Crystal record: ZrTiSb (P4/nmm)

ZrTiSb was built from HfTiSb (P4/nmm) by replacing Hf by Zr.

Method
Our DFT code relaxed the cell in r2SCAN, with our DFT code's soft PAW datasets, plane waves to 500 eV, Gaussian smearing of 0.1 eV. A copy was also relaxed with the hybrid HSE06 (our DFT code).

Computing times, on virtual CPUs of a shared AMD EPYC server
Method | k-points | One run
r2SCAN (our DFT code) | 9×9×5 | 39 s on 1 CPU
OFR2 (VASP) | 9×9×5 | not given
r2SCAN+D3(BJ)-ATM (our DFT code) | 9×9×5 | 24 s on 1 CPU
HSE06 (our DFT code) | 7×7×4 | 80 s on 2 CPUs
HSE12s (our DFT code) | 7×7×4 | 71 s on 2 CPUs
PBEsol+DMFT (w2dynamics) | 10×10×6 | not given
One run is the wall time to compute the 6-atom cell from scratch, at fixed geometry with those k-points, plus any analysis of its bands, orbitals and charges, which differs between methods. DMFT's k-points and times are for primitive cells, which can have fewer atoms, and one run covers its bands and all the iterations of its loop.

The plasma energy is the unscreened one, from the bands' slopes on the Fermi surface, which was sampled on a fine grid of its own, and not on the k-mesh. It is not the plasmon's energy, which is shifted by transitions between bands. Among metals that have been measured, Drude fits to optical data mostly come within 10% of such values for simple and noble metals. They are up to about 40% lower for transition metals and their compounds, and lower still for strongly correlated ones. The mean over directions is a root mean square, and can be far from the value in any one direction: here the values in the basal plane and along c differ by a factor of up to 1.7. The resistivity is only the part that phonons cause in a perfect, ordered crystal, by the Boltzmann equation with harmonic phonons and no thermal expansion. In tests, half of 74 compounds measured 1.1 to 2 times r2SCAN's value, or 1.2 to 2.1 times PBEsol's, in part from their defects. A quarter measured more, carbides often several times as much, and a few about a third less than was computed. The mean over directions is the inverse of the mean conductivity, and is near a polycrystal's value. HSE06 tends to make a metal's bands too wide and its moments too large, so a GGA is often nearer to measurement.

Structure
The crystal is tetragonal (P4/nmm). Its primitive cell in extended XYZ format, in Å:
6
Lattice="3.951 0 0 0 3.951 0 0 0 7.8945" pbc="T T T"
Ti 0 0 0
Ti 1.975 1.975 0
Sb 1.975 0 5.88
Sb 0 1.975 2.015
Zr 1.975 0 2.895
Zr 0 1.975 4.999

Properties
Property | r2SCAN | HSE06
Formation energy (eV/atom) | −0.737 | −0.773
Volume per atom (Å³) | 20.54 | 20.28
Resistivity from phonons at 300 K (mean over directions), in μΩ cm | 26.8 | n/a
Drude plasma energy (mean over directions), in eV | 3.52 | n/a

It has no band gap in r2SCAN, and the states at the Fermi level are mainly Ti d and Zr d. It has none in HSE06 or HSE12s either. Dynamical mean-field theory (PBEsol+DMFT in w2dynamics; U = 3.7 eV and J = 0.57 eV on Ti d; a static U of 2 eV on Sb p) describes the paramagnet at 600 K. Such results depend on U and J, and some true Mott insulators stay metals. The paramagnet is a Fermi liquid. It has a mass enhancement of 1.2 and no large unscreened d moment.

Stability
At 0 K, r2SCAN finds no imaginary vibration in a supercell of 108 atoms.